Computed properties of Y6GaAlN8 (C2/m)

This crystal was modelled from Y6ScAlN8 (C2/m; itself made from Y3ScN4 by substitution) by replacing Sc by Ga.

Structure relaxed by PBEsol in a DFT program. Also run on that structure: the hybrid B3LYP+D3(BJ). Relaxed separately: the machine-learned potential PET-MAD-S 1.6+D3(BJ).

Computing times, on virtual CPUs of a shared Intel Xeon (Granite Rapids) server
Method | k-points | One run
PBEsol | 7×4×7 | 2.6 min on 1 CPU
r2SCAN | 7×4×7 | 96 s on 1 CPU
B3LYP+D3(BJ) | 4×2×4 | 5 min on 2 CPUs
PET-MAD-S 1.6+D3(BJ) | n/a | under 1 s on 1 CPU
One run is the wall time to compute the 16-atom cell from scratch, at fixed geometry with those k-points, plus any analysis of its bands, orbitals and charges, which differs between methods.

data_Y6GaAlN8
_symmetry_space_group_name_H-M 'C2/m'
_symmetry_Int_Tables_number 12
_cell_length_a 21.442
_cell_length_b 3.346
_cell_length_c 5.793
_cell_angle_alpha 90
_cell_angle_beta 95.14
_cell_angle_gamma 90
loop_
_atom_site_label
_atom_site_fract_x
_atom_site_fract_y
_atom_site_fract_z
N1 0.5528 0 0.1775
N2 0.1838 0 0.0623
N3 0.0524 0 0.6919
N4 0.3169 0 0.4398
Al1 0 0 0
Ga1 0 0.5 0.5
Y1 0.3827 0 0.1276
Y2 0.2502 0 0.7497
Y3 0.1161 0 0.3724

Property | Method and value
Band gap (eV) | PBEsol gives 0.43, B3LYP+D3(BJ) gives 1.98
Formation energy (eV/atom) | PBEsol gives −1.462, PET-MAD-S 1.6+D3(BJ) gives −1.675
Volume per atom (Å³) | PBEsol gives 12.93, PET-MAD-S 1.6+D3(BJ) gives 13.02
Bulk modulus (GPa) | PBEsol gives 179, PET-MAD-S 1.6+D3(BJ) gives 170
Harmonic-mean hole mass (m_e) | PBEsol gives 0.45

In PBEsol the gap is indirect; the valence edge is mainly N p; the conduction edge is mainly Y d.

At 0 K, PBEsol finds no imaginary vibration at the zone centre.